Relaxed structures: CdZnSnO4

In CdZnSnO4, every Sn atom was replaced by Ge or Pb. Each began in the structure of CdZnSnO4, and the atoms and the lattice relaxed within its symmetry.

CdZnSnO4 (Imma), relaxed in r2SCAN:
{"group": "Imma", "cell": {"a": 6.171, "b": 6.388, "c": 9.066}, "sites": [["Cd", "4c", 0.25, 0.25, 0.25], ["O", "8h", 0, 0.0035, 0.7751], ["O", "8i", 0.2292, 0.25, 0.9945], ["Sn", "4a", 0, 0, 0], ["Zn", "4e", 0, 0.25, 0.6439]]}

CdZnSnO4 (Imma), relaxed in r2SCAN+rVV10:
{"group": "Imma", "cell": {"a": 6.137, "b": 6.373, "c": 9.044}, "sites": [["Cd", "4c", 0.25, 0.25, 0.25], ["O", "8h", 0, 0.0041, 0.7749], ["O", "8i", 0.2301, 0.25, 0.9947], ["Sn", "4a", 0, 0, 0], ["Zn", "4e", 0, 0.25, 0.6433]]}

CdZnGeO4 (Imma), relaxed in r2SCAN:
{"group": "Imma", "cell": {"a": 6.035, "b": 6.056, "c": 8.896}, "sites": [["Cd", "4c", 0.25, 0.25, 0.25], ["Ge", "4a", 0, 0, 0], ["O", "8h", 0, 0.008, 0.7926], ["O", "8i", 0.219, 0.25, 0.9948], ["Zn", "4e", 0, 0.25, 0.6452]]}

CdZnPbO4 (Imma), relaxed in PBEsol:
{"group": "Imma", "cell": {"a": 6.27, "b": 6.612, "c": 9.066}, "sites": [["Cd", "4d", 0.25, 0.25, 0.75], ["O", "8h", 0, 0.0006, 0.7627], ["O", "8i", 0.2417, 0.25, 0.0049], ["Pb", "4a", 0, 0, 0], ["Zn", "4e", 0, 0.25, 0.3575]]}

CdZnPbO4 (Imma), relaxed in r2SCAN+rVV10:
{"group": "Imma", "cell": {"a": 6.252, "b": 6.6, "c": 9.042}, "sites": [["Cd", "4d", 0.25, 0.25, 0.75], ["O", "8h", 0, 0.0003, 0.2364], ["O", "8i", 0.2411, 0.25, 0.005], ["Pb", "4a", 0, 0, 0], ["Zn", "4e", 0, 0.25, 0.358]]}

CdZnGeO4 (Imma), held on the lattice of CdZnSnO4, relaxed in r2SCAN:
{"group": "Imma", "cell": {"a": 6.171, "b": 6.388, "c": 9.066}, "sites": [["Cd", "4c", 0.25, 0.25, 0.25], ["Ge", "4a", 0, 0, 0], ["O", "8h", 0, 0.0036, 0.7942], ["O", "8i", 0.215, 0.25, 0.9947], ["Zn", "4e", 0, 0.25, 0.6547]]}

CdZnGeO4 (Imma), held on the lattice of CdZnSnO4, relaxed in PBEsol:
{"group": "Imma", "cell": {"a": 6.16, "b": 6.398, "c": 9.047}, "sites": [["Cd", "4c", 0.25, 0.25, 0.25], ["Ge", "4a", 0, 0, 0], ["O", "8h", 0, 0.0031, 0.7925], ["O", "8i", 0.2161, 0.25, 0.9945], ["Zn", "4e", 0, 0.25, 0.6542]]}
